Mo2Se3Te (Cm)

The starting structure is that of MoSe2 (P6_3/mmc), with 1/4 of the Se replaced by Te in one ordered arrangement.

PBE+D3(BJ): plane-wave DFT (GPAW), gave the structure
HSE06@PBE: hybrid DFT (GPAW), at the PBE+D3(BJ) geometry
PET-OMat-S+D3(BJ): machine-learned potential, relaxed for itself

Computing times, on virtual CPUs of a shared server
Method | k-points | One run
PBE+D3(BJ) (GPAW) | 7×4×7 | 4.6 min on 8 CPUs
GLLB-SC (GPAW) | 7×4×7 | 25 min on 2 CPUs
HSE06@PBE (GPAW) | 4×2×4 | 18 min on 4 CPUs
PET-OMat-S+D3(BJ) | n/a | under 1 s on 1 CPU
One run is the wall time to compute the 12-atom cell from scratch, at fixed geometry with those k-points, plus any analysis of its bands, orbitals and charges, which differs between methods.

The HSE06@PBE k-mesh misses a band edge, which was reached by a step of 0.27 eV along the PBE+D3(BJ) bands. Spin-orbit coupling is left out of the properties listed below, though the crystal holds Te.

The crystal is monoclinic (Cm). Its primitive cell in fractional coordinates:
a, b, c = 3.328, 5.754, 13.446 Å; α, β, γ = 77.49°, 97.11°, 90°
Se 0.3125 0.3557 0.625
Se 0.1891 0.1455 0.3783
Se 0.4405 0.2257 0.8809
Se 0.5624 0.7717 0.1248
Se 0.6908 0.6385 0.3817
Se 0.9393 0.7272 0.8785
Mo 0.1264 0.5448 0.2528
Mo 0.3766 0.9608 0.7531
Mo 0.627 0.0345 0.254
Mo 0.8766 0.4534 0.7531
Te 0.0546 0.2792 0.1093
Te 0.8042 0.8632 0.6084

Property | PBE+D3(BJ) | HSE06@PBE | PET-OMat-S+D3(BJ)
Band gap (eV) | 0.65 | 1.08 | n/a
Formation energy (eV/atom) | −0.574 | n/a | −0.574
Volume per atom (Å³) | 20.78 | n/a | 20.97
Bulk modulus (GPa) | n/a | n/a | 57

In PBE+D3(BJ) the gap is indirect; the valence edge is mainly Mo d; the conduction edge is mainly Mo d.

At 0 K, PET-OMat-S+D3(BJ) finds no imaginary vibration in a supercell of 24 atoms.